TaWNi6 (P-6m2)

TaWNi6 was modelled from TaMoCu6 (P-6m2; itself made from TaMoCo6 by substitution) by replacing Mo by W, then replacing Cu by Ni.

PBEsol: plane-wave DFT (GPAW), gave the structure
PET-OMat-S: machine-learned potential, relaxed for itself

Computing times, on virtual CPUs of a shared server
Method | k-points | One run
PBEsol (GPAW) | 8×8×9 | 2.1 min on 6 CPUs
PET-OMat-S | n/a | under 1 s on 1 CPU
One run is the wall time to compute the 8-atom cell from scratch, at fixed geometry with those k-points, plus any analysis of its bands, orbitals and charges, which differs between methods.

The density of states is a broadened average over interpolated bands, and can be 20% or more from the value at the Fermi level itself. The properties listed below are for a state with no moment on Ni.

Property | Method and value
Formation energy (eV/atom) | PBEsol gives −0.223, PET-OMat-S gives −0.183
Volume per atom (Å³) | PBEsol gives 11.73, PET-OMat-S gives 12.07
Bulk modulus (GPa) | PET-OMat-S gives 236
Density of states at E_F (states/eV per atom) | PBEsol gives 0.59

It has no band gap in PBEsol, and the states at the Fermi level are mainly Ni d and W d.

At 0 K, PET-OMat-S finds no imaginary vibration in a supercell of 64 atoms.

The crystal is hexagonal (P-6m2). Its primitive cell in JSON:
{"lattice_angstrom": [[5.0461, 0.0, 0.0], [-2.523, 4.37, 0.0], [0.0, 0.0, 4.2538]], "species": ["Ni", "Ni", "Ni", "Ni", "Ni", "Ni", "W", "Ta"], "fractional": [[0.5037, 0.4963, 0.0], [0.5037, 0.0075, 0.0], [0.9925, 0.4963, 0.0], [0.8336, 0.1664, 0.5], [0.8336, 0.6672, 0.5], [0.3328, 0.1664, 0.5], [0.0, 0.0, 0.0], [0.3333, 0.6667, 0.5]]}